Relaxed structures: Nb2GaC

In Nb2GaC, one Nb atom in 16 was replaced by Mg or Au. All runs used one cell of 32 atoms, in which the atoms and the lattice relaxed.

Mg substituting for Nb in Nb2GaC (P63/mmc), 1 in 16, relaxed in r2SCAN:
{"group": "P3m1", "cell": {"a": 6.267, "c": 13.624}, "sites": [["C", "1b", "1/3", "2/3", 0.0001], ["C", "1b", "1/3", "2/3", 0.5003], ["C", "3d", 0.3341, 0.1671, 0.0004], ["C", "3d", 0.3363, 0.1682, 0.5001], ["Ga", "1a", 0, 0, 0.2496], ["Ga", "1c", "2/3", "1/3", 0.7487], ["Ga", "3d", 0.0055, 0.5027, 0.2495], ["Ga", "3d", 0.1697, 0.3393, 0.7513], ["Mg", "1a", 0, 0, 0.5963], ["Nb", "1a", 0, 0, 0.9105], ["Nb", "1c", "2/3", "1/3", 0.0917], ["Nb", "1c", "2/3", "1/3", 0.4047], ["Nb", "3d", 0.1657, 0.3315, 0.4106], ["Nb", "3d", 0.1665, 0.333, 0.09], ["Nb", "3d", 0.5005, 0.0009, 0.9107], ["Nb", "3d", 0.5027, 0.0053, 0.5868]]}

Mg substituting for Nb in Nb2GaC (P63/mmc), 1 in 16, relaxed in PBEsol:
{"group": "P3m1", "cell": {"a": 6.226, "c": 13.549}, "sites": [["C", "1b", "1/3", "2/3", 0.0003], ["C", "1b", "1/3", "2/3", 0.4998], ["C", "3d", 0.334, 0.167, 0.0005], ["C", "3d", 0.3358, 0.1679, 0.4997], ["Ga", "1a", 0, 0, 0.2495], ["Ga", "1c", "2/3", "1/3", 0.7488], ["Ga", "3d", 0.0044, 0.5022, 0.2495], ["Ga", "3d", 0.1704, 0.3408, 0.7515], ["Mg", "1a", 0, 0, 0.5967], ["Nb", "1a", 0, 0, 0.911], ["Nb", "1c", "2/3", "1/3", 0.0913], ["Nb", "1c", "2/3", "1/3", 0.4053], ["Nb", "3d", 0.1658, 0.3316, 0.4104], ["Nb", "3d", 0.1665, 0.333, 0.0899], ["Nb", "3d", 0.5005, 0.0009, 0.9111], ["Nb", "3d", 0.5024, 0.0048, 0.5865]]}

Mg substituting for Nb in Nb2GaC (P63/mmc), 1 in 16, relaxed in r2SCAN+SOC:
{"group": "P3m1", "cell": {"a": 6.268, "c": 13.622}, "sites": [["C", "1b", "1/3", "2/3", 0.0001], ["C", "1b", "1/3", "2/3", 0.5003], ["C", "3d", 0.3341, 0.1671, 0.0004], ["C", "3d", 0.3363, 0.1682, 0.5001], ["Ga", "1a", 0, 0, 0.2496], ["Ga", "1c", "2/3", "1/3", 0.7487], ["Ga", "3d", 0.0055, 0.5028, 0.2495], ["Ga", "3d", 0.1697, 0.3393, 0.7513], ["Mg", "1a", 0, 0, 0.5963], ["Nb", "1a", 0, 0, 0.9105], ["Nb", "1c", "2/3", "1/3", 0.0917], ["Nb", "1c", "2/3", "1/3", 0.4047], ["Nb", "3d", 0.1657, 0.3315, 0.4106], ["Nb", "3d", 0.1665, 0.333, 0.09], ["Nb", "3d", 0.5004, 0.0009, 0.9107], ["Nb", "3d", 0.5027, 0.0054, 0.5868]]}

Mg substituting for Nb in Nb2GaC (P63/mmc), 1 in 16, relaxed in HSE06:
{"group": "P3m1", "cell": {"a": 6.231, "c": 13.639}, "sites": [["C", "1b", "1/3", "2/3", 0.0002], ["C", "1b", "1/3", "2/3", 0.5002], ["C", "3d", 0.334, 0.167, 0.0005], ["C", "3d", 0.3366, 0.1683, 0.5], ["Ga", "1a", 0, 0, 0.2495], ["Ga", "1c", "2/3", "1/3", 0.7487], ["Ga", "3d", 0.0049, 0.5025, 0.2494], ["Ga", "3d", 0.1692, 0.3384, 0.7517], ["Mg", "1a", 0, 0, 0.5955], ["Nb", "1a", 0, 0, 0.9114], ["Nb", "1c", "2/3", "1/3", 0.0907], ["Nb", "1c", "2/3", "1/3", 0.4052], ["Nb", "3d", 0.1658, 0.3316, 0.4112], ["Nb", "3d", 0.1665, 0.333, 0.0892], ["Nb", "3d", 0.5005, 0.0009, 0.9117], ["Nb", "3d", 0.5027, 0.0055, 0.5859]]}

Mg substituting for Nb in Nb2GaC (P63/mmc), 1 in 16, relaxed in HISS:
{"group": "P3m1", "cell": {"a": 6.211, "c": 13.593}, "sites": [["C", "1b", "1/3", "2/3", 0.0001], ["C", "1b", "1/3", "2/3", 0.5003], ["C", "3d", 0.3341, 0.167, 0.0005], ["C", "3d", 0.3368, 0.1684, 0.5001], ["Ga", "1a", 0, 0, 0.2496], ["Ga", "1c", "2/3", "1/3", 0.7487], ["Ga", "3d", 0.0053, 0.5027, 0.2494], ["Ga", "3d", 0.169, 0.3381, 0.7515], ["Mg", "1a", 0, 0, 0.5953], ["Nb", "1a", 0, 0, 0.9112], ["Nb", "1c", "2/3", "1/3", 0.091], ["Nb", "1c", "2/3", "1/3", 0.4048], ["Nb", "3d", 0.1658, 0.3316, 0.4112], ["Nb", "3d", 0.1665, 0.333, 0.0893], ["Nb", "3d", 0.5005, 0.0009, 0.9116], ["Nb", "3d", 0.5028, 0.0056, 0.5861]]}

Au substituting for Nb in Nb2GaC (P63/mmc), 1 in 16, relaxed in r2SCAN:
{"group": "P3m1", "cell": {"a": 6.26, "c": 13.73}, "sites": [["Au", "1a", 0, 0, 0.639], ["C", "1b", "1/3", "2/3", 0.0003], ["C", "1b", "1/3", "2/3", 0.497], ["C", "3d", 0.334, 0.167, 0.0005], ["C", "3d", 0.3395, 0.1698, 0.495], ["Ga", "1a", 0, 0, 0.248], ["Ga", "1c", "2/3", "1/3", 0.7489], ["Ga", "3d", 0.0089, 0.5045, 0.2478], ["Ga", "3d", 0.1829, 0.3659, 0.7529], ["Nb", "1a", 0, 0, 0.9121], ["Nb", "1c", "2/3", "1/3", 0.0912], ["Nb", "1c", "2/3", "1/3", 0.3999], ["Nb", "3d", 0.1651, 0.3303, 0.4085], ["Nb", "3d", 0.1663, 0.3327, 0.0892], ["Nb", "3d", 0.501, 0.0019, 0.9114], ["Nb", "3d", 0.5031, 0.0062, 0.5825]]}

Au substituting for Nb in Nb2GaC (P63/mmc), 1 in 16, relaxed in PBEsol:
{"group": "P3m1", "cell": {"a": 6.213, "c": 13.644}, "sites": [["Au", "1a", 0, 0, 0.6318], ["C", "1b", "1/3", "2/3", 0.0003], ["C", "1b", "1/3", "2/3", 0.4972], ["C", "3d", 0.3341, 0.1671, 0.0004], ["C", "3d", 0.3376, 0.1688, 0.496], ["Ga", "1a", 0, 0, 0.2481], ["Ga", "1c", "2/3", "1/3", 0.749], ["Ga", "3d", 0.0066, 0.5033, 0.248], ["Ga", "3d", 0.18, 0.36, 0.7527], ["Nb", "1a", 0, 0, 0.9124], ["Nb", "1c", "2/3", "1/3", 0.0904], ["Nb", "1c", "2/3", "1/3", 0.4017], ["Nb", "3d", 0.1654, 0.3308, 0.4087], ["Nb", "3d", 0.1664, 0.3328, 0.0891], ["Nb", "3d", 0.5007, 0.0014, 0.9112], ["Nb", "3d", 0.5025, 0.005, 0.5835]]}

Au substituting for Nb in Nb2GaC (P63/mmc), 1 in 16, relaxed in r2SCAN+SOC:
{"group": "P3m1", "cell": {"a": 6.259, "c": 13.73}, "sites": [["Au", "1a", 0, 0, 0.639], ["C", "1b", "1/3", "2/3", 0.0003], ["C", "1b", "1/3", "2/3", 0.497], ["C", "3d", 0.3339, 0.167, 0.0005], ["C", "3d", 0.3394, 0.1697, 0.495], ["Ga", "1a", 0, 0, 0.248], ["Ga", "1c", "2/3", "1/3", 0.7489], ["Ga", "3d", 0.0088, 0.5044, 0.2478], ["Ga", "3d", 0.1827, 0.3653, 0.7528], ["Nb", "1a", 0, 0, 0.912], ["Nb", "1c", "2/3", "1/3", 0.0911], ["Nb", "1c", "2/3", "1/3", 0.4], ["Nb", "3d", 0.1651, 0.3303, 0.4085], ["Nb", "3d", 0.1664, 0.3327, 0.0892], ["Nb", "3d", 0.501, 0.0019, 0.9114], ["Nb", "3d", 0.5031, 0.0061, 0.5826]]}

Au substituting for Nb in Nb2GaC (P63/mmc), 1 in 16, relaxed in HSE06:
{"group": "P3m1", "cell": {"a": 6.224, "c": 13.742}, "sites": [["Au", "1a", 0, 0, 0.6344], ["C", "1b", "1/3", "2/3", 0.0003], ["C", "1b", "1/3", "2/3", 0.497], ["C", "3d", 0.3343, 0.1672, 0.0006], ["C", "3d", 0.3398, 0.1699, 0.4954], ["Ga", "1a", 0, 0, 0.2479], ["Ga", "1c", "2/3", "1/3", 0.749], ["Ga", "3d", 0.0079, 0.504, 0.2477], ["Ga", "3d", 0.1803, 0.3607, 0.7533], ["Nb", "1a", 0, 0, 0.9137], ["Nb", "1c", "2/3", "1/3", 0.0901], ["Nb", "1c", "2/3", "1/3", 0.4007], ["Nb", "3d", 0.1654, 0.3308, 0.4092], ["Nb", "3d", 0.1663, 0.3326, 0.0885], ["Nb", "3d", 0.5009, 0.0019, 0.9123], ["Nb", "3d", 0.5028, 0.0056, 0.582]]}

Au substituting for Nb in Nb2GaC (P63/mmc), 1 in 16, relaxed in HISS:
{"group": "P3m1", "cell": {"a": 6.204, "c": 13.702}, "sites": [["Au", "1a", 0, 0, 0.6361], ["C", "1b", "1/3", "2/3", 0.0003], ["C", "1b", "1/3", "2/3", 0.497], ["C", "3d", 0.3342, 0.1671, 0.0007], ["C", "3d", 0.3403, 0.1701, 0.4951], ["Ga", "1a", 0, 0, 0.248], ["Ga", "1c", "2/3", "1/3", 0.7489], ["Ga", "3d", 0.0086, 0.5043, 0.2477], ["Ga", "3d", 0.1812, 0.3624, 0.7533], ["Nb", "1a", 0, 0, 0.9134], ["Nb", "1c", "2/3", "1/3", 0.0905], ["Nb", "1c", "2/3", "1/3", 0.4001], ["Nb", "3d", 0.1653, 0.3306, 0.4091], ["Nb", "3d", 0.1663, 0.3327, 0.0886], ["Nb", "3d", 0.5011, 0.0021, 0.9124], ["Nb", "3d", 0.5029, 0.0059, 0.5817]]}
